Relaxed structures: As2OS2

Sheets with different numbers of layers were taken from layered As2OS2, stacked as in the bulk. Each sheet stands free in vacuum, and its atoms and in-plane lattice relaxed.

As2OS2 (P1), relaxed in rVV10 (our DFT code):
10
Lattice="4.3361 -0.1469 -0.0116 0.1994 5.4534 0.5036 0.3574 2.8726 9.184" pbc="T T T"
As 4.533 5.172 0.715
As 2.754 2.249 2.438
S 2.911 5.397 2.414
O 0.993 2.35 2.959
O 3.156 2.119 4.251
As 0.589 2.23 4.773
S 0.908 4.538 5.289
As 3.649 4.616 6.985
S 3.23 2.383 7.503
S 0.795 4.952 8.874

As2OS2 (P1), relaxed in r2SCAN+rVV10 (our DFT code):
10
Lattice="4.3613 -0.1782 -0.0002 0.1626 5.447 0.6076 0.369 3.0582 9.0004" pbc="T T T"
As 4.449 5.18 0.89
As 2.74 2.316 2.426
S 2.872 5.522 2.538
O 1.025 2.397 2.944
O 3.194 2.189 4.178
As 0.549 2.28 4.693
S 0.929 4.504 5.185
As 3.741 4.689 6.841
S 3.242 2.55 7.437
S 0.8 5.096 8.678

A sheet of As2OS2 (P1), 1 layer, relaxed in HSE06+D3 (VASP):
10
Lattice="4.511 -0.0357 0 -0.3203 9.48 0 0 0 16.3113" pbc="T T F"
S 1.633 1.827 6.588
As 0.126 0.157 6.941
S 1.201 7.83 7.269
As 3.971 5.127 7.712
O 1.165 4.622 7.785
O 3.405 3.53 8.353
As 1.684 3.048 8.505
S 4.228 0.236 9.15
As 0.774 7.934 9.483
S 3.833 6.176 9.745

A sheet of As2OS2 (P1), 1 layer, relaxed in rVV10 (our DFT code):
10
Lattice="4.3766 0.0061 0 -0.2241 9.6001 0 0 0 16.3113" pbc="T T F"
S 1.603 1.862 6.53
As 0.008 0.18 6.91
S 1.243 7.903 7.219
As 3.887 5.238 7.708
O 1.273 4.731 7.832
O 3.456 3.546 8.364
As 1.69 3.057 8.529
S 4.022 0.331 9.169
As 0.868 8.039 9.487
S 3.686 6.332 9.783

A sheet of As2OS2 (P1), 1 layer, relaxed in r2SCAN+D3(BJ) (our DFT code):
10
Lattice="4.4162 0.004 0 -0.2305 9.4283 0 0 0 16.3113" pbc="T T F"
S 1.603 1.848 6.572
As 0.083 0.168 6.922
S 1.267 7.778 7.284
As 3.948 5.122 7.695
O 1.248 4.631 7.847
O 3.449 3.496 8.332
As 1.73 3.023 8.529
S 4.066 0.317 9.129
As 0.8 7.898 9.494
S 3.722 6.191 9.727

A sheet of As2OS2 (P1), 1 layer, relaxed in r2SCAN+rVV10 (our DFT code):
10
Lattice="4.3945 0.0077 0 -0.2212 9.4121 0 0 0 16.3113" pbc="T T F"
S 1.595 1.848 6.572
As 0.072 0.168 6.921
S 1.271 7.764 7.286
As 3.934 5.117 7.691
O 1.258 4.629 7.855
O 3.449 3.486 8.328
As 1.729 3.015 8.533
S 4.034 0.325 9.127
As 0.802 7.885 9.495
S 3.696 6.185 9.722

A sheet of As2OS2 (P1), 2 layers, relaxed in HSE06+D3 (VASP):
20
Lattice="4.4964 -0.0365 0 -0.3227 9.5161 0 0 0 21.367" pbc="T T F"
S 1.604 1.812 6.531
As 0.105 0.134 6.885
S 1.173 7.838 7.171
As 3.961 5.048 7.653
O 1.176 4.583 7.827
O 3.406 3.466 8.34
As 1.687 2.98 8.482
S 4.217 0.196 9.103
As 0.748 7.9 9.39
S 3.696 6.214 9.602
S 1.689 3.946 11.755
As 0.105 2.321 12.011
S 1.462 0.477 12.309
O 1.141 6.763 12.906
As 3.934 7.276 12.854
O 3.374 5.693 13.525
As 1.655 5.199 13.65
S 4.169 2.354 14.221
As 1.087 0.605 14.538
S 3.832 8.355 14.868

A sheet of As2OS2 (P1), 2 layers, relaxed in rVV10 (our DFT code):
20
Lattice="4.3636 0.0035 0 -0.2294 9.6198 0 0 0 21.367" pbc="T T F"
S 1.616 1.851 6.5
As 0.035 0.164 6.891
S 1.258 7.907 7.188
As 3.907 5.184 7.713
O 1.306 4.7 7.885
O 3.483 3.5 8.396
As 1.718 3.004 8.536
S 4.041 0.311 9.166
As 0.897 8.031 9.466
S 3.622 6.369 9.736
S 1.62 3.981 11.608
As -0.03 2.318 11.925
S 1.418 0.427 12.235
As 3.815 7.396 12.809
O 1.217 6.878 12.887
O 3.394 5.71 13.481
As 1.63 5.209 13.601
S 3.963 2.455 14.191
As 1.067 0.597 14.522
S 3.673 8.5 14.886

A sheet of As2OS2 (P1), 2 layers, relaxed in r2SCAN+D3(BJ) (our DFT code):
20
Lattice="4.4001 -0.0008 0 -0.2404 9.4764 0 0 0 21.367" pbc="T T F"
S 1.6 1.783 6.6
As 0.09 0.088 6.938
S 1.259 7.739 7.252
As 3.956 4.97 7.74
O 1.272 4.523 7.992
O 3.462 3.373 8.452
As 1.744 2.885 8.604
S 4.076 0.209 9.158
As 0.809 7.823 9.47
S 3.614 6.186 9.666
S 1.649 4.002 11.659
As 0.05 2.368 11.915
S 1.439 0.519 12.245
As 3.886 7.347 12.744
O 1.2 6.835 12.837
O 3.395 5.728 13.395
As 1.675 5.248 13.574
S 4.007 2.474 14.127
As 1.029 0.668 14.474
S 3.725 8.416 14.778

A sheet of As2OS2 (P1), 2 layers, relaxed in r2SCAN+rVV10 (our DFT code):
20
Lattice="4.3824 0.0023 0 -0.2327 9.4684 0 0 0 21.367" pbc="T T F"
S 1.588 1.779 6.606
As 0.073 0.083 6.938
S 1.253 7.724 7.254
As 3.937 4.959 7.745
O 1.272 4.515 8.007
O 3.454 3.359 8.462
As 1.735 2.871 8.616
S 4.039 0.208 9.157
As 0.807 7.812 9.473
S 3.589 6.179 9.669
S 1.646 4.009 11.652
As 0.046 2.373 11.912
S 1.447 0.526 12.243
As 3.886 7.352 12.732
O 1.221 6.843 12.837
O 3.407 5.727 13.381
As 1.687 5.251 13.572
S 3.992 2.486 14.125
As 1.032 0.673 14.472
S 3.709 8.419 14.766
